Computed properties of AuSnSb (P3m1)

AuSnSb was built from CuSnSb (F-43m) by replacing Cu by Au, then rearranging the Sn and Sb atoms into a pattern of space group P-43m, then relaxing it anew from a structure of space group P3m1.

We optimised the atoms and lattice with plane-wave r2SCAN in VASP, keeping the symmetry. We then ran the hybrid HSE06 (VASP) on the result. For comparison we relaxed it with PBEsol (VASP) and the machine-learned potential PET-OMAD-S.

Computing times, on virtual CPUs of a shared Intel Xeon server
Method | k-points | One run
r2SCAN (VASP) | 10×10×7 | not given
PBEsol (VASP) | 10×10×7 | not given
r2SCAN+D3(BJ) (GPAW) | 10×10×7 | 3 min on 2 CPUs
MS0 (VASP) | 10×10×7 | not given
HSE06 (VASP) | 10×10×6 | not given
PET-OMAD-S | n/a | under 1 s on 1 CPU
One run is the wall time to compute the 3-atom cell from scratch, at fixed geometry with those k-points, plus any analysis of its bands, orbitals and charges, which differs between methods. HSE06 (VASP) takes its exact exchange from every second k-point along each axis.

The Fermi velocity is from interpolated bands, which at times puts it 10 to 20% too low. HSE06 tends to make a metal's bands too wide and its moments too large, so a GGA is often nearer to measurement. The density of states is a broadened average over interpolated bands, and can be 20% or more from the value at the Fermi level itself.

Property | r2SCAN | HSE06 | PBEsol | PET-OMAD-S
Formation energy (eV/atom) | −0.053 | n/a | −0.116 | −0.084
Volume per atom (Å³) | 25.01 | n/a | 24.43 | 24.38
Bulk modulus (GPa) | 56 | n/a | 63 | 57
Density of states at E_F (states/eV per atom) | 0.42 | 0.36 | 0.44 | n/a
Shear modulus (GPa) | 17 | n/a | 16 | 10
Debye temperature from elasticity (K) | 151 | n/a | 148 | 118
Highest phonon at Γ (cm⁻¹) | n/a | n/a | 135 | 132
Mean Fermi velocity (10⁵ m/s) | 11.5 | 13.1 | 11.1 | n/a

It has no band gap in r2SCAN. It has none in HSE06 either.

At 0 K, PBEsol finds no imaginary vibration at the zone centre.

The crystal is trigonal (P3m1). Its primitive cell in JSON:
{"lattice_angstrom": [[4.1314, 0.0, 0.0], [-2.0657, 3.5779, 0.0], [0.0, 0.0, 5.0755]], "species": ["Au", "Sn", "Sb"], "fractional": [[0.0, 0.0, 0.0176], [0.3333, 0.6667, 0.3077], [0.6667, 0.3333, 0.7383]]}